Tetragonal HfZr2SiS8 from first principles

This crystal was modelled from HfZr2TiO8 (P-4m2; itself made from HfO2 by substitution) by replacing O by S, then replacing Ti by Si.

Method
Structure relaxed by PBE in the program GPAW. Relaxed separately: the machine-learned potential MACE-MPA-0.

Computing times, on virtual CPUs of a shared server
Method | k-points | One run
PBE (GPAW) | 7×7×2 | 2.6 min on 2 CPUs
MACE-MPA-0 | n/a | under 1 s on 1 CPU
One run is the wall time to compute the 12-atom cell from scratch, at fixed geometry with those k-points, plus any analysis of its bands, orbitals and charges, which differs between methods.

A machine-learned potential finds that this structure, once disturbed, distorts and gains at least 203 meV per atom. The formation energy's elemental references include the S8 molecule.

Structure
The crystal is tetragonal (P-4m2). Its primitive cell in POSCAR format:
HfZr2SiS8
1.0
4.3121 0 0
0 4.3121 0
0 0 13.082
S Si Zr Hf
8 1 2 1
Direct
0 0.5 0.0969
0.5 0 0.1523
0.5 0 0.9031
0 0.5 0.8477
0 0.5 0.5844
0.5 0 0.6557
0.5 0 0.4156
0 0.5 0.3443
0.5 0.5 0.5
0 0 0.7492
0 0 0.2508
0.5 0.5 0

Hf has 8 S at 2.50 to 2.94 Å; Zr has 8 S at 2.48 to 3.05 Å; Si has 8 S at 2.42 to 2.97 Å.

Properties
Method | Formation energy (eV/atom) | Volume per atom (Å³)
PBE | −0.979 | 20.27
MACE-MPA-0 | −0.979 | 20.55

It has no band gap in PBE.

Stability
At 0 K, MACE-MPA-0 finds it unstable, with imaginary vibration at the zone centre (down to 78i cm⁻¹).